Monoclinic V7NiO12F4 from first principles

The starting structure is that of V2O3F (C2/m), with the V on one of its sites replaced by Ni.

VASP relaxed the atoms and the lattice in PBE+U, with PBE PAW potentials (O, F, V_pv, Ni_pv), a 520 eV cutoff, Gaussian smearing of 0.05 eV, U = 3.25 eV on V d, U = 6.2 eV on Ni d and 4×4×3 k-points along the computed cell's own vectors. r2SCAN was run once at that geometry, with no U, from the same starting spins. The spins are collinear and spin–orbit coupling is left out, so no moment has an orbital part. An atom's moment is the part within a sphere round it, so the atoms' moments needn't add up to the cell's. In a test, such moments on V to Ni lay typically 0.2 to 0.4 μB from measured ordered moments. In a test, a search of spin orders like the one below ended with antiparallel spins for three in four known antiferromagnets, and with parallel ones for seven in eight ferromagnets.

Computing times, on virtual CPUs of a shared Intel Xeon server
Method | k-points | Work | Runs | Total CPU time
PBE+U (VASP) | 4×4×3 | 1 cell of 24 atoms, relaxed | 27 | 53 h
r2SCAN (VASP) | 4×4×3 | 1 cell of 24 atoms, fixed geometry | 1 | 5.9 h
A total includes any relaxation, mostly from another method's geometry, and further runs for band edges, spin states, other properties or references, whose cells and meshes can differ.

The PBE+U formation energy is against the pure elements, each relaxed by the same method but with no U on V or Ni. It includes the fitted corrections of Wang et al. (2021) that the Materials Project uses: −0.687 eV for each O, −0.462 eV for each F, −1.700 eV for each V and −2.541 eV for each Ni. In a test on known compounds, such values lay typically 0.05 eV per atom from measured enthalpies, and over 0.18 in one case of ten. It doesn't show whether the crystal is stable against other compounds.

The crystal is monoclinic (Cm). Its 24-atom cell in fractional coordinates:
a, b, c = 5.547, 5.547, 8.944 Å; α, β, γ = 92.48°, 92.48°, 72.52°
O 0.4597 0.0752 0.7622
O 0.4655 0.4642 0.2739
O 0.9882 0.9869 0.7637
O 0.7301 0.7288 0.5192
O 0.2733 0.272 0.483
O 0.0134 0.0121 0.2334
O 0.5366 0.5353 0.7252
O 0.0764 0.4584 0.7622
O 0.5433 0.9281 0.2416
O 0.3028 0.6808 0.9921
O 0.9294 0.542 0.2416
O 0.6821 0.3016 0.9921
F 0.8052 0.198 0.4997
F 0.1992 0.8039 0.4997
F 0.2252 0.2239 0.0282
F 0.7675 0.7663 0.9721
V 0.856 0.8547 0.3514
V 0.1482 0.1469 0.6491
V 0.5015 0.5002 0.4992
V 0.7667 0.7654 0.7405
V 0.4065 0.4052 0.8672
V 0.6001 0.5989 0.1354
V 0.2355 0.2342 0.2586
Ni 0.9981 0.9968 0.9987

Spin moments in μB, in the same order of atoms:
PBE+U: −0.04 −0.09 −0.07 −0.06 −0.07 −0.07 −0.05 −0.04 −0.05 −0.01 −0.05 −0.01 0.00 0.00 0.02 0.02 1.19 1.20 1.86 1.84 0.26 1.16 1.85 1.80
r2SCAN: −0.04 −0.10 −0.08 −0.08 −0.08 −0.08 −0.06 −0.04 −0.05 0.00 −0.05 0.00 0.00 0.00 0.04 0.04 1.24 1.24 1.80 1.71 0.45 1.22 1.72 1.68

Net spin moment of the 24-atom cell: PBE+U gives 11.00 μB, r2SCAN gives 11.00 μB
Formation energy: PBE+U gives −2.533 eV/atom
Volume: PBE+U gives 10.92 Å³ per atom

In PBE+U the state given has parallel spins, and a gap at the computed k-points. Its spins started with sizes of 3 μB on V and 1 μB on Ni. The crystal was first relaxed from a start with parallel spins, and two other patterns of signs were then tried at that geometry. The first state was taken further. The nearest other had antiparallel spins that don't cancel, with a net moment of 1.00 μB for this cell, and lay 28 meV per atom of V above it. An order that wasn't tried may lie lower. While the symmetry was kept, the lowest of these states had partly filled d levels and no gap. So it was relaxed again with no symmetry, which lets the d orbitals fill otherwise. That lowered it by 28 meV per atom, and gave the structure and values here. The orders weren't compared again. Any distortions of under 0.02 Å were then averaged out. The crystal started in the space group C2/m and ended in Cm. That change may belong to this one state at 0 K, and need not be seen in a sample.